Relaxed structures: SiPBr

In SiPBr, a fraction x of the Si atoms was replaced by Ge. Every composition used one cell of 12 atoms with 4 of these sites, and the atoms and the lattice relaxed.

SiPBr (C2), relaxed in rev-vdW-DF2 (VASP):
{"group": "C2", "cell": {"a": 7.577, "b": 11.274, "c": 4.884, "beta": 130.12}, "sites": [["Br", "4c", 0.2499, 0.6189, 0.9832], ["P", "4c", 0.2499, 0.3625, 0.4957], ["Si", "2a", 0, 0.2686, 0], ["Si", "2b", 0, 0.7687, 0.5]]}

SiGeP2Br2 (C2), relaxed in rev-vdW-DF2 (VASP):
{"group": "C2", "cell": {"a": 7.481, "b": 11.415, "c": 4.992, "beta": 127.12}, "sites": [["Br", "4c", 0.2301, 0.1133, 0.9814], ["Ge", "2b", 0, 0.8127, 0.5], ["P", "4c", 0.1982, 0.3599, 0.4451], ["Si", "2a", 0, 0.241, 0]]}

GePBr (C2), relaxed in rev-vdW-DF2 (VASP):
{"group": "C2", "cell": {"a": 7.674, "b": 11.768, "c": 4.61, "beta": 126.89}, "sites": [["Br", "4c", 0.25, 0.3837, 0.5042], ["Ge", "2a", 0, 0.7302, 0], ["Ge", "2b", 0, 0.2305, 0.5], ["P", "4c", 0.2498, 0.136, 0.0139]]}
